Tetragonal Nb2MoRu4Ir from first principles

Nb2MoRu4Ir was modelled from Nb2MoRu4Ag (P4/mmm; itself made from NbRu3 by substitution) by replacing Ag by Ir.

Structure relaxed by PBEsol in a DFT program. Relaxed separately: the hybrid HSE06.

Computing times, on virtual CPUs of a shared AMD EPYC server
Method | k-points | One run
PBEsol | 9×9×6 | 40 s on 1 CPU
r2SCAN | 9×9×6 | 48 s on 1 CPU
HSE06 | 7×7×5 | 54 s on 4 CPUs
One run is the wall time to compute the 8-atom cell from scratch, at fixed geometry with those k-points, plus any analysis of its bands, orbitals and charges, which differs between methods.

The cell's proportions changed by 25% as it relaxed. The resistivity is only the part that phonons cause in a perfect, ordered crystal, by the Boltzmann equation with harmonic phonons and no thermal expansion. In tests, half of 74 compounds measured 1.1 to 2 times r2SCAN's value, or 1.2 to 2.1 times PBEsol's, in part from their defects. A quarter measured more, carbides often several times as much, and a few about a third less than was computed. Spin-orbit coupling is left out, and can matter with Ir: in tests with Ta, W, Re, Ir and Pt, leaving it out put the resistivity 4 to 36% low. The mean over directions is the inverse of the mean conductivity, and is near a polycrystal's value. HSE06 tends to make a metal's bands too wide and its moments too large, so a GGA is often nearer to measurement.

The crystal is tetragonal (P4/mmm). Its primitive cell in fractional coordinates:
a, b, c = 3.898, 3.898, 7.703 Å; α, β, γ = 90°, 90°, 90°
Nb 0 0 0
Nb 0 0 0.5
Mo 0.5 0.5 0.5
Ru 0 0.5 0.2477
Ru 0.5 0 0.2477
Ru 0 0.5 0.7523
Ru 0.5 0 0.7523
Ir 0.5 0.5 0

Formation energy (eV/atom): PBEsol gives −0.140, HSE06 gives −0.191
Volume per atom (Å³): PBEsol gives 14.63, HSE06 gives 14.62
Resistivity from phonons at 300 K (mean over directions), in μΩ cm: PBEsol gives 22.7
Bulk modulus (GPa): PBEsol gives 293

It has no band gap in PBEsol. It has none in HSE06 either.

At 0 K, PBEsol finds no imaginary vibration in a supercell of 144 atoms, though the machine-learned potential MACE-MPA-0 finds it unstable, with imaginary vibration in a supercell of 32 atoms (down to 56i cm⁻¹).